Computed properties of Zn2InSb2 (Fmm2)

This crystal was modelled from Zn2InSb2 (P-3m1) by relaxing it anew from a structure of space group Fmm2.

r2SCAN: meta-GGA DFT (our DFT code), gave the structure
PBEsol: plane-wave DFT (our DFT code), relaxed for itself

Computing times, on virtual CPUs of a shared AMD EPYC server
Method | k-points | One run
r2SCAN (our DFT code) | 6×6×6 | 2.3 min on 1 CPU
r2SCAN (VASP) | 6×6×6 | not given
PBEsol (our DFT code) | 6×6×6 | 84 s on 1 CPU
rMS-RPBEl (VASP) | 6×6×6 | not given
r2SCAN+SOC (our DFT code) | 6×6×6 | 2.6 min on 2 CPUs
sX-LDA (VASP) | 6×6×6 | not given
HSE06 (our DFT code) | 6×6×6 | 87 s on 8 CPUs
One run is the wall time to compute the 10-atom cell from scratch, at fixed geometry with those k-points, plus any analysis of its bands, orbitals and charges, which differs between methods. sX-LDA (VASP) takes its exact exchange from every second k-point along each axis.

The density of states is a broadened average over interpolated bands, and can be 20% or more from the value at the Fermi level itself.

Property | Method and value
Formation energy (eV/atom) | r2SCAN gives 0.009, PBEsol gives 0.060
Volume per atom (Å³) | r2SCAN gives 25.74, PBEsol gives 24.84
Density of states at E_F (states/eV per atom) | r2SCAN gives 0.29, PBEsol gives 0.35

It has no band gap in r2SCAN. It has none in sX-LDA or HSE06 either. The machine-learned potential MACE-MPA-0 has no result, as it relaxes the crystal to another structure.

At 0 K, PBEsol finds almost no stiffness against one strain. In r2SCAN another structure, of space group P-3m1, lies 54 meV/atom lower.

data_Zn2InSb2
_symmetry_space_group_name_H-M 'Fmm2'
_symmetry_Int_Tables_number 42
_cell_length_a 10.829
_cell_length_b 12.645
_cell_length_c 7.521
_cell_angle_alpha 90
_cell_angle_beta 90
_cell_angle_gamma 90
loop_
_atom_site_label
_atom_site_fract_x
_atom_site_fract_y
_atom_site_fract_z
Zn1 0 0.1506 0.0014
Zn2 0.3721 0 0.014
In1 0.25 0.25 0.1187
Sb1 0 0.1605 0.3556
Sb2 0.3514 0 0.3606